Crystal record: Ge2SSeTe2 (C2/m)

Ge2SSeTe2 was built from Sn2SSeTe2 (C2/m; itself made from SnS2 by substitution) by replacing Sn by Ge.

Structure relaxed by PBE in the program VASP. Relaxed separately: the machine-learned potential SevenNet-0.

Computing times, on virtual CPUs of a shared server
Method | k-points | One run
PBE (VASP) | 5×5×4 | 2.6 min on 4 CPUs
SevenNet-0 | n/a | under 1 s on 1 CPU
One run is the wall time to compute the 12-atom cell from scratch, at fixed geometry with those k-points, plus any analysis of its bands, orbitals and charges, which differs between methods.

The density of states is a broadened average over interpolated bands, and can be 20% or more from the value at the Fermi level itself. The formation energy's elemental references include the S8 molecule.

The crystal is monoclinic (C2/m). Its primitive cell in POSCAR format:
Ge2SSeTe2
1.0
6.8192 -3.4098 -0.4431
6.8192 3.4098 -0.4431
-4.9722 0 7.1555
S Se Ge Te
2 2 4 4
Direct
0.2406 0.2406 0.6867
0.7594 0.7594 0.3133
0.2516 0.2516 0.2853
0.7484 0.7484 0.7147
0 0 0
0 0 0.5
0.5 0 0.5
0 0.5 0.5
0.6949 0.2564 0.225
0.2564 0.6949 0.225
0.3051 0.7436 0.775
0.7436 0.3051 0.775

Property | PBE | SevenNet-0
Formation energy (eV/atom) | −0.028 | −0.138
Volume per atom (Å³) | 26.48 | 26.81
Bulk modulus (GPa) | n/a | 30
Density of states within 0.4 eV of E_F (states/eV per atom) | 0.35 | n/a

It has no band gap in PBE.

At 0 K, SevenNet-0 finds no imaginary vibration at the zone centre.